Relaxed structures: CaCd2As2

Biaxial strain was applied to CaCd2As2 in the (0001) plane. Positive strain is tensile. The atoms and the rest of the lattice relaxed, so that the only stress is the imposed one.

CaCd2As2 (P-3m1), +1.5% biaxial strain in the (0001) plane, relaxed in PBE (VASP):
{"group": "P-3m1", "cell": {"a": 4.519, "c": 7.154}, "sites": [["As", "2d", "1/3", "2/3", 0.2351], ["Ca", "1a", 0, 0, 0], ["Cd", "2d", "1/3", "2/3", 0.6358]]}

CaCd2As2 (P-3m1), +3% biaxial strain in the (0001) plane, relaxed in PBE (VASP):
{"group": "P-3m1", "cell": {"a": 4.585, "c": 7.081}, "sites": [["As", "2d", "1/3", "2/3", 0.2351], ["Ca", "1a", 0, 0, 0], ["Cd", "2d", "1/3", "2/3", 0.6377]]}

CaCd2As2 (P-3m1), +3% biaxial strain in the (0001) plane, other dimensions held, relaxed in PBE (VASP):
{"group": "P-3m1", "cell": {"a": 4.585, "c": 7.228}, "sites": [["As", "2d", "1/3", "2/3", 0.2376], ["Ca", "1a", 0, 0, 0], ["Cd", "2d", "1/3", "2/3", 0.6362]]}
